Relaxed structures: TaWMoP3

In TaWMoP3, every P atom was replaced by N or As. Each began in the structure of TaWMoP3, and the atoms and the lattice relaxed within its symmetry.

TaWMoP3 (P3m1), relaxed in optB86b-vdW (VASP):
{"group": "P3m1", "cell": {"a": 3.253, "c": 9.751}, "sites": [["Mo", "1a", 0, 0, 0.6704], ["P", "1b", "1/3", "2/3", 0.1607], ["P", "1b", "1/3", "2/3", 0.5062], ["P", "1b", "1/3", "2/3", 0.8328], ["Ta", "1a", 0, 0, 0.3339], ["W", "1a", 0, 0, 0.9959]]}

TaWMoN3 (P3m1), relaxed in optB86b-vdW (VASP):
{"group": "P3m1", "cell": {"a": 2.893, "c": 8.602}, "sites": [["Mo", "1a", 0, 0, 0.6681], ["N", "1b", "1/3", "2/3", 0.1635], ["N", "1b", "1/3", "2/3", 0.4997], ["N", "1b", "1/3", "2/3", 0.8371], ["Ta", "1a", 0, 0, 0.3341], ["W", "1a", 0, 0, 0.9976]]}

TaWMoAs3 (P3m1), relaxed in optB86b-vdW (VASP):
{"group": "P3m1", "cell": {"a": 3.357, "c": 10.219}, "sites": [["As", "1b", "1/3", "2/3", 0.1611], ["As", "1b", "1/3", "2/3", 0.5057], ["As", "1b", "1/3", "2/3", 0.833], ["Mo", "1a", 0, 0, 0.6699], ["Ta", "1a", 0, 0, 0.3339], ["W", "1a", 0, 0, 0.9964]]}

TaWMoAs3 (P3m1), relaxed in r2SCAN (our DFT code):
{"group": "P3m1", "cell": {"a": 3.364, "c": 10.131}, "sites": [["As", "1b", "1/3", "2/3", 0.161], ["As", "1b", "1/3", "2/3", 0.5053], ["As", "1b", "1/3", "2/3", 0.8333], ["Mo", "1a", 0, 0, 0.67], ["Ta", "1a", 0, 0, 0.3339], ["W", "1a", 0, 0, 0.9965]]}

TaWMoAs3 (P3m1), held on the lattice of TaWMoP3, relaxed in optB86b-vdW (VASP):
{"group": "P3m1", "cell": {"a": 3.253, "c": 9.751}, "sites": [["As", "1b", "1/3", "2/3", 0.1624], ["As", "1b", "1/3", "2/3", 0.5054], ["As", "1b", "1/3", "2/3", 0.832], ["Mo", "1a", 0, 0, 0.6694], ["Ta", "1a", 0, 0, 0.3341], ["W", "1a", 0, 0, 0.9967]]}

TaWMoAs3 (P3m1), held on the lattice of TaWMoP3, relaxed in r2SCAN (our DFT code):
{"group": "P3m1", "cell": {"a": 3.258, "c": 9.699}, "sites": [["As", "1b", "1/3", "2/3", 0.1622], ["As", "1b", "1/3", "2/3", 0.5052], ["As", "1b", "1/3", "2/3", 0.8324], ["Mo", "1a", 0, 0, 0.6695], ["Ta", "1a", 0, 0, 0.3339], ["W", "1a", 0, 0, 0.9968]]}
